Relaxed structures: Zr5Si3

In Zr5Si3, one Si atom in 12 was replaced by Mn, Cd or Pt. All runs used one cell of 32 atoms, in which the atoms and the lattice relaxed.

Zr5Si3 (P63/mcm), relaxed in r2SCAN+rVV10:
{"group": "P6_3/mcm", "cell": {"a": 7.98, "c": 5.556}, "sites": [["Si", "6g", 0, 0.389, 0.75], ["Zr", "4d", "1/3", "2/3", 0], ["Zr", "6g", 0, 0.2541, 0.25]]}

Zr5Si3 (P63/mcm), relaxed in HSE12s:
{"group": "P6_3/mcm", "cell": {"a": 7.963, "c": 5.559}, "sites": [["Si", "6g", 0, 0.3893, 0.75], ["Zr", "4d", "1/3", "2/3", 0], ["Zr", "6g", 0, 0.2544, 0.25]]}

Mn substituting for Si in Zr5Si3 (P63/mcm), 1 in 12, spin-polarized, relaxed in r2SCAN:
{"group": "Amm2", "cell": {"a": 11.182, "b": 13.871, "c": 8.005}, "sites": [["Mn", "2b", 0.5, 0, 0.602], ["Si", "2a", 0, 0, 0.6133], ["Si", "4c", 0.26, 0, 0.3929], ["Si", "4d", 0, 0.1944, 0.1946], ["Si", "4e", 0.5, 0.1944, 0.1931], ["Si", "8f", 0.2482, 0.1943, 0.8064], ["Zr", "2a", 0, 0, 0.2542], ["Zr", "2b", 0.5, 0, 0.2425], ["Zr", "4c", 0.2477, 0, 0.7511], ["Zr", "4d", 0, 0.1277, 0.8738], ["Zr", "4e", 0.5, 0.1247, 0.8728], ["Zr", "8f", 0.1243, 0.1653, 0.4997], ["Zr", "8f", 0.2474, 0.1264, 0.1278], ["Zr", "8f", 0.3742, 0.1689, 0.4989]]}

Mn substituting for Si in Zr5Si3 (P63/mcm), 1 in 12, spin-polarized, relaxed in PBEsol:
{"group": "Amm2", "cell": {"a": 11.044, "b": 13.697, "c": 7.927}, "sites": [["Mn", "2a", 0, 0, 0.5925], ["Si", "2b", 0.5, 0, 0.6118], ["Si", "4c", 0.2396, 0, 0.394], ["Si", "4d", 0, 0.1953, 0.1939], ["Si", "4e", 0.5, 0.1951, 0.1951], ["Si", "8f", 0.2507, 0.1953, 0.8068], ["Zr", "2a", 0, 0, 0.2435], ["Zr", "2b", 0.5, 0, 0.2523], ["Zr", "4c", 0.25, 0, 0.7492], ["Zr", "4d", 0, 0.121, 0.8705], ["Zr", "4e", 0.5, 0.1269, 0.8748], ["Zr", "8f", 0.1246, 0.1659, 0.5021], ["Zr", "8f", 0.2526, 0.1251, 0.1275], ["Zr", "8f", 0.3747, 0.1651, 0.4999]]}

Mn substituting for Si in Zr5Si3 (P63/mcm), 1 in 12, spin-polarized, relaxed in r2SCAN+rVV10:
{"group": "Amm2", "cell": {"a": 11.15, "b": 13.839, "c": 7.988}, "sites": [["Mn", "2b", 0.5, 0, 0.6015], ["Si", "2a", 0, 0, 0.613], ["Si", "4c", 0.26, 0, 0.3932], ["Si", "4d", 0, 0.1945, 0.1947], ["Si", "4e", 0.5, 0.1946, 0.1932], ["Si", "8f", 0.2483, 0.1944, 0.8063], ["Zr", "2a", 0, 0, 0.2538], ["Zr", "2b", 0.5, 0, 0.2422], ["Zr", "4c", 0.2479, 0, 0.7513], ["Zr", "4d", 0, 0.1275, 0.874], ["Zr", "4e", 0.5, 0.1243, 0.8728], ["Zr", "8f", 0.1245, 0.1653, 0.4998], ["Zr", "8f", 0.2475, 0.1262, 0.1276], ["Zr", "8f", 0.3743, 0.1687, 0.4991]]}

Mn substituting for Si in Zr5Si3 (P63/mcm), 1 in 12, spin-polarized, relaxed in HSE06:
{"group": "Amm2", "cell": {"a": 11.167, "b": 13.839, "c": 7.986}, "sites": [["Mn", "2b", 0.5, 0, 0.6028], ["Si", "2a", 0, 0, 0.6128], ["Si", "4c", 0.259, 0, 0.3925], ["Si", "4d", 0, 0.1945, 0.1949], ["Si", "4e", 0.5, 0.1946, 0.1936], ["Si", "8f", 0.248, 0.1942, 0.8058], ["Zr", "2a", 0, 0, 0.2548], ["Zr", "2b", 0.5, 0, 0.2416], ["Zr", "4c", 0.2456, 0, 0.7518], ["Zr", "4d", 0, 0.1279, 0.8736], ["Zr", "4e", 0.5, 0.1261, 0.8753], ["Zr", "8f", 0.1239, 0.1655, 0.4998], ["Zr", "8f", 0.2473, 0.1268, 0.1277], ["Zr", "8f", 0.3737, 0.17, 0.4979]]}

Mn substituting for Si in Zr5Si3 (P63/mcm), 1 in 12, spin-polarized, relaxed in HSE12s:
{"group": "Amm2", "cell": {"a": 11.176, "b": 13.847, "c": 7.989}, "sites": [["Mn", "2b", 0.5, 0, 0.6025], ["Si", "2a", 0, 0, 0.6127], ["Si", "4c", 0.2589, 0, 0.3924], ["Si", "4d", 0, 0.1945, 0.1949], ["Si", "4e", 0.5, 0.1946, 0.1941], ["Si", "8f", 0.2481, 0.194, 0.8056], ["Zr", "2a", 0, 0, 0.2546], ["Zr", "2b", 0.5, 0, 0.2403], ["Zr", "4c", 0.2447, 0, 0.752], ["Zr", "4d", 0, 0.1279, 0.8736], ["Zr", "4e", 0.5, 0.1269, 0.8765], ["Zr", "8f", 0.1237, 0.1656, 0.4999], ["Zr", "8f", 0.2472, 0.1269, 0.1277], ["Zr", "8f", 0.3735, 0.1705, 0.4976]]}

Cd substituting for Si in Zr5Si3 (P63/mcm), 1 in 12, relaxed in r2SCAN:
{"group": "Amm2", "cell": {"a": 11.213, "b": 13.916, "c": 8.021}, "sites": [["Cd", "2b", 0.5, 0, 0.6078], ["Si", "2a", 0, 0, 0.6119], ["Si", "4c", 0.2542, 0, 0.39], ["Si", "4d", 0, 0.1941, 0.194], ["Si", "4e", 0.5, 0.1947, 0.1959], ["Si", "8f", 0.2491, 0.1933, 0.8053], ["Zr", "2a", 0, 0, 0.2534], ["Zr", "2b", 0.5, 0, 0.2408], ["Zr", "4c", 0.2425, 0, 0.7502], ["Zr", "4d", 0, 0.1281, 0.8726], ["Zr", "4e", 0.5, 0.1297, 0.8796], ["Zr", "8f", 0.1238, 0.1664, 0.4996], ["Zr", "8f", 0.2473, 0.127, 0.1278], ["Zr", "8f", 0.3724, 0.1706, 0.4977]]}

Cd substituting for Si in Zr5Si3 (P63/mcm), 1 in 12, relaxed in PBEsol:
{"group": "Amm2", "cell": {"a": 11.08, "b": 13.805, "c": 7.956}, "sites": [["Cd", "2b", 0.5, 0, 0.6071], ["Si", "2a", 0, 0, 0.6107], ["Si", "4c", 0.2538, 0, 0.391], ["Si", "4d", 0, 0.1947, 0.1945], ["Si", "4e", 0.5, 0.1953, 0.1965], ["Si", "8f", 0.2492, 0.1939, 0.8048], ["Zr", "2a", 0, 0, 0.2522], ["Zr", "2b", 0.5, 0, 0.2393], ["Zr", "4c", 0.2429, 0, 0.7513], ["Zr", "4d", 0, 0.1276, 0.8731], ["Zr", "4e", 0.5, 0.1293, 0.8801], ["Zr", "8f", 0.124, 0.1663, 0.4996], ["Zr", "8f", 0.2477, 0.1265, 0.1273], ["Zr", "8f", 0.3727, 0.1704, 0.4978]]}

Cd substituting for Si in Zr5Si3 (P63/mcm), 1 in 12, relaxed in r2SCAN+rVV10:
{"group": "Amm2", "cell": {"a": 11.176, "b": 13.888, "c": 8.006}, "sites": [["Cd", "2b", 0.5, 0, 0.6074], ["Si", "2a", 0, 0, 0.6117], ["Si", "4c", 0.2542, 0, 0.3903], ["Si", "4d", 0, 0.1942, 0.1941], ["Si", "4e", 0.5, 0.1948, 0.196], ["Si", "8f", 0.2491, 0.1934, 0.8052], ["Zr", "2a", 0, 0, 0.253], ["Zr", "2b", 0.5, 0, 0.2406], ["Zr", "4c", 0.2429, 0, 0.7506], ["Zr", "4d", 0, 0.1279, 0.8729], ["Zr", "4e", 0.5, 0.1294, 0.8797], ["Zr", "8f", 0.1239, 0.1664, 0.4996], ["Zr", "8f", 0.2474, 0.1268, 0.1275], ["Zr", "8f", 0.3725, 0.1705, 0.4977]]}

Cd substituting for Si in Zr5Si3 (P63/mcm), 1 in 12, relaxed in HSE06:
{"group": "Amm2", "cell": {"a": 11.182, "b": 13.865, "c": 7.995}, "sites": [["Cd", "2b", 0.5, 0, 0.6079], ["Si", "2a", 0, 0, 0.6117], ["Si", "4c", 0.2541, 0, 0.3903], ["Si", "4d", 0, 0.1943, 0.1942], ["Si", "4e", 0.5, 0.195, 0.1962], ["Si", "8f", 0.249, 0.1935, 0.8049], ["Zr", "2a", 0, 0, 0.2534], ["Zr", "2b", 0.5, 0, 0.2411], ["Zr", "4c", 0.2422, 0, 0.7502], ["Zr", "4d", 0, 0.1281, 0.8727], ["Zr", "4e", 0.5, 0.1295, 0.8802], ["Zr", "8f", 0.1236, 0.1664, 0.4996], ["Zr", "8f", 0.247, 0.1269, 0.1275], ["Zr", "8f", 0.3723, 0.1707, 0.4975]]}

Cd substituting for Si in Zr5Si3 (P63/mcm), 1 in 12, relaxed in HSE12s:
{"group": "Amm2", "cell": {"a": 11.187, "b": 13.863, "c": 7.993}, "sites": [["Cd", "2b", 0.5, 0, 0.6077], ["Si", "2a", 0, 0, 0.6117], ["Si", "4c", 0.2543, 0, 0.3903], ["Si", "4d", 0, 0.1943, 0.1943], ["Si", "4e", 0.5, 0.195, 0.1963], ["Si", "8f", 0.249, 0.1936, 0.8049], ["Zr", "2a", 0, 0, 0.2533], ["Zr", "2b", 0.5, 0, 0.241], ["Zr", "4c", 0.2422, 0, 0.7503], ["Zr", "4d", 0, 0.128, 0.8728], ["Zr", "4e", 0.5, 0.1296, 0.8803], ["Zr", "8f", 0.1236, 0.1664, 0.4996], ["Zr", "8f", 0.2471, 0.1269, 0.1275], ["Zr", "8f", 0.3722, 0.1709, 0.4975]]}

Pt substituting for Si in Zr5Si3 (P63/mcm), 1 in 12, relaxed in r2SCAN:
{"group": "Amm2", "cell": {"a": 11.19, "b": 13.842, "c": 8.008}, "sites": [["Pt", "2b", 0.5, 0, 0.6109], ["Si", "2a", 0, 0, 0.6115], ["Si", "4c", 0.2535, 0, 0.3896], ["Si", "4d", 0, 0.1943, 0.1934], ["Si", "4e", 0.5, 0.1943, 0.1955], ["Si", "8f", 0.2497, 0.194, 0.8059], ["Zr", "2a", 0, 0, 0.2514], ["Zr", "2b", 0.5, 0, 0.2474], ["Zr", "4c", 0.249, 0, 0.7467], ["Zr", "4d", 0, 0.1274, 0.873], ["Zr", "4e", 0.5, 0.1261, 0.8766], ["Zr", "8f", 0.1248, 0.166, 0.4991], ["Zr", "8f", 0.2477, 0.1255, 0.1271], ["Zr", "8f", 0.3741, 0.1675, 0.5002]]}

Pt substituting for Si in Zr5Si3 (P63/mcm), 1 in 12, relaxed in PBEsol:
{"group": "Amm2", "cell": {"a": 11.054, "b": 13.74, "c": 7.942}, "sites": [["Pt", "2a", 0, 0, 0.6084], ["Si", "2b", 0.5, 0, 0.6102], ["Si", "4c", 0.2464, 0, 0.3908], ["Si", "4d", 0, 0.1951, 0.196], ["Si", "4e", 0.5, 0.1949, 0.194], ["Si", "8f", 0.2501, 0.1945, 0.8054], ["Zr", "2a", 0, 0, 0.2454], ["Zr", "2b", 0.5, 0, 0.2504], ["Zr", "4c", 0.2511, 0, 0.7482], ["Zr", "4d", 0, 0.1255, 0.8774], ["Zr", "4e", 0.5, 0.127, 0.8734], ["Zr", "8f", 0.1257, 0.1674, 0.5001], ["Zr", "8f", 0.252, 0.1252, 0.1268], ["Zr", "8f", 0.3749, 0.166, 0.4992]]}

Pt substituting for Si in Zr5Si3 (P63/mcm), 1 in 12, relaxed in r2SCAN+rVV10:
{"group": "Amm2", "cell": {"a": 11.154, "b": 13.816, "c": 7.992}, "sites": [["Pt", "2b", 0.5, 0, 0.6101], ["Si", "2a", 0, 0, 0.6113], ["Si", "4c", 0.2537, 0, 0.3899], ["Si", "4d", 0, 0.1945, 0.1936], ["Si", "4e", 0.5, 0.1945, 0.1957], ["Si", "8f", 0.2498, 0.1941, 0.8057], ["Zr", "2a", 0, 0, 0.251], ["Zr", "2b", 0.5, 0, 0.2468], ["Zr", "4c", 0.2491, 0, 0.7472], ["Zr", "4d", 0, 0.1272, 0.8733], ["Zr", "4e", 0.5, 0.1258, 0.8769], ["Zr", "8f", 0.1249, 0.166, 0.4991], ["Zr", "8f", 0.2478, 0.1253, 0.1269], ["Zr", "8f", 0.3742, 0.1675, 0.5002]]}

Pt substituting for Si in Zr5Si3 (P63/mcm), 1 in 12, relaxed in HSE06:
{"group": "Amm2", "cell": {"a": 11.164, "b": 13.787, "c": 7.982}, "sites": [["Pt", "2b", 0.5, 0, 0.6103], ["Si", "2a", 0, 0, 0.6111], ["Si", "4c", 0.2535, 0, 0.39], ["Si", "4d", 0, 0.1945, 0.1936], ["Si", "4e", 0.5, 0.1943, 0.1957], ["Si", "8f", 0.2494, 0.1942, 0.8056], ["Zr", "2a", 0, 0, 0.2508], ["Zr", "2b", 0.5, 0, 0.247], ["Zr", "4c", 0.2494, 0, 0.7468], ["Zr", "4d", 0, 0.1272, 0.8733], ["Zr", "4e", 0.5, 0.1259, 0.8769], ["Zr", "8f", 0.1246, 0.166, 0.499], ["Zr", "8f", 0.2474, 0.1252, 0.1269], ["Zr", "8f", 0.3741, 0.1674, 0.5004]]}

Pt substituting for Si in Zr5Si3 (P63/mcm), 1 in 12, relaxed in HSE12s:
{"group": "Amm2", "cell": {"a": 11.169, "b": 13.784, "c": 7.979}, "sites": [["Pt", "2a", 0, 0, 0.61], ["Si", "2b", 0.5, 0, 0.6111], ["Si", "4c", 0.2464, 0, 0.39], ["Si", "4d", 0, 0.1943, 0.1958], ["Si", "4e", 0.5, 0.1945, 0.1937], ["Si", "8f", 0.2506, 0.1942, 0.8056], ["Zr", "2a", 0, 0, 0.2472], ["Zr", "2b", 0.5, 0, 0.2508], ["Zr", "4c", 0.2507, 0, 0.7469], ["Zr", "4d", 0, 0.1259, 0.8768], ["Zr", "4e", 0.5, 0.1271, 0.8734], ["Zr", "8f", 0.1259, 0.1675, 0.5004], ["Zr", "8f", 0.2525, 0.1252, 0.1269], ["Zr", "8f", 0.3754, 0.166, 0.4991]]}
